Relaxed structures: La2Zr2O7

In La2Zr2O7, one La atom in 8 was replaced by Ce or Hf. All runs used one cell of 44 atoms, in which the atoms and the lattice relaxed.

Ce substituting for La in La2Zr2O7 (Fd-3m), 1 in 8, spin-polarized, relaxed in PBEsol (VASP):
{"group": "P2/m", "cell": {"a": 7.583, "b": 7.59, "c": 10.726, "beta": 90.0}, "sites": [["Ce", "1a", 0, 0, 0], ["La", "1d", 0.5, 0, 0], ["La", "1f", 0, 0.5, 0.5], ["La", "1h", 0.5, 0.5, 0.5], ["La", "4o", 0.249, 0.2499, 0.7506], ["O", "2m", 0.2459, 0, 0.8772], ["O", "2m", 0.2483, 0, 0.166], ["O", "2m", 0.2499, 0, 0.5837], ["O", "2n", 0.2496, 0.5, 0.3326], ["O", "2n", 0.2499, 0.5, 0.6254], ["O", "2n", 0.2501, 0.5, 0.9167], ["O", "4o", 0.0411, 0.2907, 0.1245], ["O", "4o", 0.042, 0.2081, 0.375], ["O", "4o", 0.4575, 0.2078, 0.3749], ["O", "4o", 0.4586, 0.2913, 0.1249], ["Zr", "1b", 0, 0.5, 0], ["Zr", "1c", 0, 0, 0.5], ["Zr", "1e", 0.5, 0.5, 0], ["Zr", "1g", 0.5, 0, 0.5], ["Zr", "4o", 0.2498, 0.25, 0.2495]]}

Hf substituting for La in La2Zr2O7 (Fd-3m), 1 in 8, spin-polarized, relaxed in PBEsol (VASP):
44
Lattice="-0.0653 5.3274 -5.3274 0.0001 5.354 5.354 10.7145 -0.0653 0.0655" pbc="T T T"
O 5.11 5.093 -5.086
Zr 9.266 3.932 -3.925
Hf 4.502 3.702 -3.694
O 10.613 5.284 -3.044
O 2.937 2.805 -2.798
O 5.848 2.658 -2.651
O 10.272 2.63 -2.623
O 7.915 4.851 -2.599
O 2.549 5.902 -2.594
O 4.93 7.948 -2.587
O 5.17 5.119 -2.317
La 1.36 4.069 -1.399
Zr 9.367 1.299 -1.292
Zr 3.945 6.644 -1.283
La 9.342 6.641 -1.28
La 3.872 1.177 -1.171
Zr 6.637 4.017 -1.149
O 2.549 7.955 -0.541
O 7.973 2.616 -0.407
O 2.02 0.102 -0.095
O 10.672 2.229 0.049
O 5.314 2.902 0.043
O 3.056 5.318 0.043
O 0.057 5.39 -0.029
O 8.473 -0.045 0.052
O 7.727 5.283 0.078
O 10.613 8.404 0.077
O 5.17 7.678 0.242
O 2.674 2.686 0.468
O 7.914 7.96 0.51
Zr 1.303 1.375 1.341
Zr 4.066 4.022 1.339
Zr 6.637 6.51 1.345
La 1.36 6.759 1.291
La 6.681 1.291 1.367
La 9.418 3.964 1.397
O 5.313 5.319 2.46
O 7.999 2.638 2.723
O 0.35 2.71 2.651
O 2.674 4.893 2.675
O 7.973 5.768 2.745
O 10.673 5.312 3.132
Zr 1.303 4.02 3.985
La 6.68 3.993 4.07
